Relaxed structures: AgGaSe2

In AgGaSe2, one Ga atom in 10 was replaced by Mo or Ru. All runs used one cell of 40 atoms, in which the atoms and the lattice relaxed.

Mo substituting for Ga in AgGaSe2 (I-42d), 1 in 10, spin-polarized, relaxed in r2SCAN:
{"group": "I-4", "cell": {"a": 13.425, "c": 11.093}, "sites": [["Ag", "2b", 0, 0, 0.5], ["Ag", "2d", 0, 0.5, 0.75], ["Ag", "8g", 0.099, 0.8045, 0.25], ["Ag", "8g", 0.102, 0.2986, 0.0059], ["Ga", "2c", 0, 0.5, 0.25], ["Ga", "8g", 0.0997, 0.301, 0.4987], ["Ga", "8g", 0.0999, 0.7963, 0.7466], ["Mo", "2a", 0, 0, 0], ["Se", "8g", 0.035, 0.1457, 0.8764], ["Se", "8g", 0.0446, 0.6597, 0.6211], ["Se", "8g", 0.0566, 0.6386, 0.1273], ["Se", "8g", 0.0643, 0.1563, 0.3753], ["Se", "8g", 0.2373, 0.7407, 0.8726]]}

Mo substituting for Ga in AgGaSe2 (I-42d), 1 in 10, spin-polarized, relaxed in PBEsol:
{"group": "I-4", "cell": {"a": 13.208, "c": 11.186}, "sites": [["Ag", "2b", 0, 0, 0.5], ["Ag", "2d", 0, 0.5, 0.75], ["Ag", "8g", 0.0996, 0.8042, 0.2493], ["Ag", "8g", 0.1025, 0.299, 0.0052], ["Ga", "2c", 0, 0.5, 0.25], ["Ga", "8g", 0.0992, 0.3008, 0.4983], ["Ga", "8g", 0.0999, 0.7967, 0.7472], ["Mo", "2a", 0, 0, 0], ["Se", "8g", 0.0376, 0.1459, 0.8784], ["Se", "8g", 0.046, 0.6571, 0.6219], ["Se", "8g", 0.055, 0.6414, 0.1267], ["Se", "8g", 0.0609, 0.1547, 0.3747], ["Se", "8g", 0.2402, 0.7418, 0.8729]]}

Mo substituting for Ga in AgGaSe2 (I-42d), 1 in 10, spin-polarized, relaxed in r2SCAN+D3(BJ)-ATM:
{"group": "I-4", "cell": {"a": 13.371, "c": 11.035}, "sites": [["Ag", "2b", 0, 0, 0.5], ["Ag", "2d", 0, 0.5, 0.75], ["Ag", "8g", 0.0988, 0.8048, 0.2503], ["Ag", "8g", 0.1019, 0.2982, 0.0062], ["Ga", "2c", 0, 0.5, 0.25], ["Ga", "8g", 0.0998, 0.796, 0.7463], ["Ga", "8g", 0.0998, 0.3012, 0.4986], ["Mo", "2a", 0, 0, 0], ["Se", "8g", 0.0352, 0.146, 0.8762], ["Se", "8g", 0.0448, 0.6592, 0.6206], ["Se", "8g", 0.0565, 0.639, 0.1276], ["Se", "8g", 0.0644, 0.1561, 0.3754], ["Se", "8g", 0.2374, 0.7407, 0.8725]]}

Ru substituting for Ga in AgGaSe2 (I-42d), 1 in 10, spin-polarized, relaxed in r2SCAN:
{"group": "I-4", "cell": {"a": 13.438, "c": 10.989}, "sites": [["Ag", "2b", 0, 0, 0.5], ["Ag", "2d", 0, 0.5, 0.75], ["Ag", "8g", 0.1009, 0.3011, 0.0013], ["Ag", "8g", 0.1019, 0.8051, 0.249], ["Ga", "2c", 0, 0.5, 0.25], ["Ga", "8g", 0.098, 0.7989, 0.7504], ["Ga", "8g", 0.1003, 0.2997, 0.4982], ["Ru", "2a", 0, 0, 0], ["Se", "8g", 0.0362, 0.1443, 0.8809], ["Se", "8g", 0.043, 0.6622, 0.6237], ["Se", "8g", 0.0569, 0.6385, 0.1267], ["Se", "8g", 0.063, 0.1559, 0.3732], ["Se", "8g", 0.2372, 0.7427, 0.8742]]}

Ru substituting for Ga in AgGaSe2 (I-42d), 1 in 10, spin-polarized, relaxed in PBEsol:
{"group": "I-4", "cell": {"a": 13.181, "c": 11.165}, "sites": [["Ag", "2b", 0, 0, 0.5], ["Ag", "2d", 0, 0.5, 0.75], ["Ag", "8g", 0.1015, 0.2984, 0.9988], ["Ag", "8g", 0.1029, 0.8015, 0.2503], ["Ga", "2c", 0, 0.5, 0.25], ["Ga", "8g", 0.0978, 0.8005, 0.7492], ["Ga", "8g", 0.0995, 0.3006, 0.4987], ["Ru", "2a", 0, 0, 0], ["Se", "8g", 0.0397, 0.1413, 0.8795], ["Se", "8g", 0.0455, 0.6592, 0.6245], ["Se", "8g", 0.0538, 0.6414, 0.125], ["Se", "8g", 0.0589, 0.1553, 0.3741], ["Se", "8g", 0.2385, 0.7443, 0.8745]]}

Ru substituting for Ga in AgGaSe2 (I-42d), 1 in 10, spin-polarized, relaxed in r2SCAN+D3(BJ)-ATM:
{"group": "I-4", "cell": {"a": 13.391, "c": 10.92}, "sites": [["Ag", "2b", 0, 0, 0.5], ["Ag", "2c", 0, 0.5, 0.25], ["Ag", "8g", 0.101, 0.3015, 0.9982], ["Ag", "8g", 0.1019, 0.8056, 0.7512], ["Ga", "2d", 0, 0.5, 0.75], ["Ga", "8g", 0.098, 0.7987, 0.2495], ["Ga", "8g", 0.1004, 0.2996, 0.502], ["Ru", "2a", 0, 0, 0], ["Se", "8g", 0.0364, 0.1449, 0.1186], ["Se", "8g", 0.0429, 0.662, 0.3764], ["Se", "8g", 0.0569, 0.6388, 0.8729], ["Se", "8g", 0.0629, 0.1557, 0.627], ["Se", "8g", 0.2375, 0.7427, 0.126]]}
